Relaxed structures: Sr2Au3Ga

In Sr2Au3Ga, one Ga atom in 4 was replaced by Al, Si or Zn. All runs used one cell of 24 atoms, in which the atoms and the lattice relaxed.

Al substituting for Ga in Sr2Au3Ga (Pmm2), 1 in 4, relaxed in r2SCAN:
{"group": "Fmm2", "cell": {"a": 9.261, "b": 16.222, "c": 16.15}, "sites": [["Al", "4a", 0, 0, 0.2819], ["Au", "4a", 0, 0, 0.4383], ["Au", "4a", 0, 0, 0.9411], ["Au", "8b", 0.25, 0.25, 0.0395], ["Au", "8b", 0.25, 0.25, 0.2127], ["Au", "8c", 0, 0.2481, 0.4407], ["Au", "8d", 0.2454, 0, 0.2134], ["Au", "8d", 0.2479, 0, 0.5396], ["Ga", "4a", 0, 0, 0.7804], ["Ga", "8c", 0, 0.2457, 0.2809], ["Sr", "8c", 0, 0.1253, 0.112], ["Sr", "8c", 0, 0.1257, 0.6146], ["Sr", "16e", 0.2465, 0.1256, 0.8757]]}

Al substituting for Ga in Sr2Au3Ga (Pmm2), 1 in 4, relaxed in PBEsol:
{"group": "Fmm2", "cell": {"a": 9.194, "b": 15.913, "c": 16.03}, "sites": [["Al", "4a", 0, 0, 0.2821], ["Au", "4a", 0, 0, 0.4393], ["Au", "4a", 0, 0, 0.9417], ["Au", "8b", 0.25, 0.25, 0.0394], ["Au", "8b", 0.25, 0.25, 0.212], ["Au", "8c", 0, 0.2477, 0.4414], ["Au", "8d", 0.2461, 0, 0.2125], ["Au", "8d", 0.2482, 0, 0.5395], ["Ga", "4a", 0, 0, 0.7808], ["Ga", "8c", 0, 0.2452, 0.2812], ["Sr", "8c", 0, 0.1252, 0.1115], ["Sr", "8c", 0, 0.1256, 0.6141], ["Sr", "16e", 0.2465, 0.1256, 0.8761]]}

Al substituting for Ga in Sr2Au3Ga (Pmm2), 1 in 4, relaxed in HSE06:
{"group": "Fmm2", "cell": {"a": 9.33, "b": 16.252, "c": 16.268}, "sites": [["Al", "4a", 0, 0, 0.9683], ["Au", "4a", 0, 0, 0.309], ["Au", "4a", 0, 0, 0.8117], ["Au", "8b", 0.25, 0.25, 0.0372], ["Au", "8b", 0.25, 0.25, 0.2106], ["Au", "8c", 0, 0.2484, 0.8092], ["Au", "8d", 0.2455, 0, 0.0364], ["Au", "8d", 0.2482, 0, 0.7106], ["Ga", "4a", 0, 0, 0.4697], ["Ga", "8c", 0, 0.2466, 0.9692], ["Sr", "8c", 0, 0.1252, 0.1378], ["Sr", "8c", 0, 0.1256, 0.6358], ["Sr", "16e", 0.2472, 0.1255, 0.3741]]}

Si substituting for Ga in Sr2Au3Ga (Pmm2), 1 in 4, relaxed in r2SCAN:
{"group": "Fmm2", "cell": {"a": 9.237, "b": 16.285, "c": 16.027}, "sites": [["Au", "4a", 0, 0, 0.4369], ["Au", "4a", 0, 0, 0.9402], ["Au", "8b", 0.25, 0.25, 0.0394], ["Au", "8b", 0.25, 0.25, 0.2126], ["Au", "8c", 0, 0.2478, 0.9413], ["Au", "8d", 0.2426, 0, 0.2151], ["Au", "8d", 0.2473, 0, 0.5393], ["Ga", "4a", 0, 0, 0.7783], ["Ga", "8c", 0, 0.2457, 0.7813], ["Si", "4a", 0, 0, 0.2815], ["Sr", "8c", 0, 0.1228, 0.6131], ["Sr", "8c", 0, 0.1239, 0.1163], ["Sr", "16e", 0.2469, 0.1244, 0.3744]]}

Si substituting for Ga in Sr2Au3Ga (Pmm2), 1 in 4, relaxed in PBEsol:
{"group": "Fmm2", "cell": {"a": 9.165, "b": 15.96, "c": 15.926}, "sites": [["Au", "4a", 0, 0, 0.4372], ["Au", "4a", 0, 0, 0.9411], ["Au", "8b", 0.25, 0.25, 0.0393], ["Au", "8b", 0.25, 0.25, 0.2118], ["Au", "8c", 0, 0.2481, 0.942], ["Au", "8d", 0.2423, 0, 0.2142], ["Au", "8d", 0.247, 0, 0.5393], ["Ga", "4a", 0, 0, 0.7788], ["Ga", "8c", 0, 0.2484, 0.7817], ["Si", "4a", 0, 0, 0.2818], ["Sr", "8c", 0, 0.1234, 0.6129], ["Sr", "8c", 0, 0.1239, 0.1152], ["Sr", "16e", 0.2477, 0.1245, 0.3749]]}

Si substituting for Ga in Sr2Au3Ga (Pmm2), 1 in 4, relaxed in HSE06:
{"group": "Fmm2", "cell": {"a": 9.324, "b": 16.287, "c": 16.116}, "sites": [["Au", "4a", 0, 0, 0.1903], ["Au", "4a", 0, 0, 0.6866], ["Au", "8b", 0.25, 0.25, 0.2892], ["Au", "8b", 0.25, 0.25, 0.4629], ["Au", "8c", 0, 0.2471, 0.1915], ["Au", "8d", 0.2425, 0, 0.4658], ["Au", "8d", 0.2467, 0, 0.7892], ["Ga", "4a", 0, 0, 0.0275], ["Ga", "8c", 0, 0.2467, 0.0311], ["Si", "4a", 0, 0, 0.5312], ["Sr", "8c", 0, 0.1226, 0.8629], ["Sr", "8c", 0, 0.1234, 0.3666], ["Sr", "16e", 0.2463, 0.1241, 0.6243]]}

Zn substituting for Ga in Sr2Au3Ga (Pmm2), 1 in 4, relaxed in r2SCAN:
{"group": "Fmm2", "cell": {"a": 9.253, "b": 16.223, "c": 16.151}, "sites": [["Au", "4a", 0, 0, 0.4418], ["Au", "4a", 0, 0, 0.9406], ["Au", "8b", 0.25, 0.25, 0.0392], ["Au", "8b", 0.25, 0.25, 0.2127], ["Au", "8c", 0, 0.2494, 0.9403], ["Au", "8d", 0.2477, 0, 0.0402], ["Au", "8d", 0.2492, 0, 0.7124], ["Ga", "4a", 0, 0, 0.7823], ["Ga", "8c", 0, 0.246, 0.7806], ["Sr", "8c", 0, 0.126, 0.1146], ["Sr", "8c", 0, 0.1264, 0.6133], ["Sr", "16e", 0.2488, 0.1254, 0.3747], ["Zn", "4a", 0, 0, 0.2814]]}

Zn substituting for Ga in Sr2Au3Ga (Pmm2), 1 in 4, relaxed in PBEsol:
{"group": "Fmm2", "cell": {"a": 9.185, "b": 15.925, "c": 16.025}, "sites": [["Au", "4a", 0, 0, 0.3087], ["Au", "4a", 0, 0, 0.8072], ["Au", "8b", 0.25, 0.25, 0.0381], ["Au", "8b", 0.25, 0.25, 0.2109], ["Au", "8c", 0, 0.2487, 0.309], ["Au", "8d", 0.2477, 0, 0.2101], ["Au", "8d", 0.2488, 0, 0.5384], ["Ga", "4a", 0, 0, 0.4675], ["Ga", "8c", 0, 0.2447, 0.4691], ["Sr", "8c", 0, 0.1258, 0.1354], ["Sr", "8c", 0, 0.126, 0.6374], ["Sr", "16e", 0.2478, 0.1252, 0.875], ["Zn", "4a", 0, 0, 0.9683]]}

Zn substituting for Ga in Sr2Au3Ga (Pmm2), 1 in 4, relaxed in HSE06:
{"group": "Fmm2", "cell": {"a": 9.31, "b": 16.306, "c": 16.299}, "sites": [["Au", "4a", 0, 0, 0.4427], ["Au", "4a", 0, 0, 0.9407], ["Au", "8b", 0.25, 0.25, 0.0391], ["Au", "8b", 0.25, 0.25, 0.2128], ["Au", "8c", 0, 0.2494, 0.9402], ["Au", "8d", 0.2472, 0, 0.0402], ["Au", "8d", 0.2478, 0, 0.7118], ["Ga", "4a", 0, 0, 0.7828], ["Ga", "8c", 0, 0.2459, 0.7805], ["Sr", "8c", 0, 0.1266, 0.1142], ["Sr", "8c", 0, 0.1269, 0.6131], ["Sr", "16e", 0.2488, 0.1258, 0.3751], ["Zn", "4a", 0, 0, 0.2815]]}
